Crystal record: Ti5CoAl10 (P4mm)

Ti5CoAl10 was built from Ti5RuAl10 (P4mm; itself made from Ti5Al11 by substitution) by replacing Ru by Co.

The geometry is from r2SCAN (VASP, 450 eV cutoff) under symmetry constraints. Values from PBEsol (VASP) and the machine-learned potential PET-OMat-S follow a separate relaxation.

Computing times, on virtual CPUs of a shared Intel Xeon server
Method | k-points | One run
r2SCAN (VASP) | 8×8×2 | 3.2 min on 8 CPUs
PBEsol (VASP) | 8×8×2 | 2.9 min on 2 CPUs
PET-OMat-S | n/a | under 1 s on 1 CPU
One run is the wall time to compute the 16-atom cell from scratch, at fixed geometry with those k-points, plus any analysis of its bands, orbitals and charges, which differs between methods.

The properties listed below are for a state with no moment on Co. The density of states is a broadened average over interpolated bands, and can be 20% or more from the value at the Fermi level itself.

Tetragonal, P4mm (No. 99), with a = 3.886 Å, c = 16.115 Å
Al 2c (0, 1/2, 0.0043), 2c (0, 1/2, 0.4880), 2c (0, 1/2, 0.2616), 2c (0, 1/2, 0.7461), 1a (0, 0, 0.6191), 1b (1/2, 1/2, 0.8755)
Ti 1b (1/2, 1/2, 0.3761), 1a (0, 0, 0.8792), 1a (0, 0, 0.1238), 1b (1/2, 1/2, 0.6114), 1b (1/2, 1/2, 0.1391)
Co 1a (0, 0, 0.3760)

At 0 K, PET-OMat-S finds no imaginary vibration in a supercell of 64 atoms.

Property | r2SCAN | PBEsol | PET-OMat-S
Formation energy (eV/atom) | −0.440 | −0.424 | −0.409
Volume per atom (Å³) | 15.21 | 15.07 | 15.46
Bulk modulus (GPa) | n/a | n/a | 111
Density of states within 0.4 eV of E_F (states/eV per atom) | 0.51 | 0.56 | n/a

It has no band gap in r2SCAN, and the states at the Fermi level are mainly Ti d and Co d.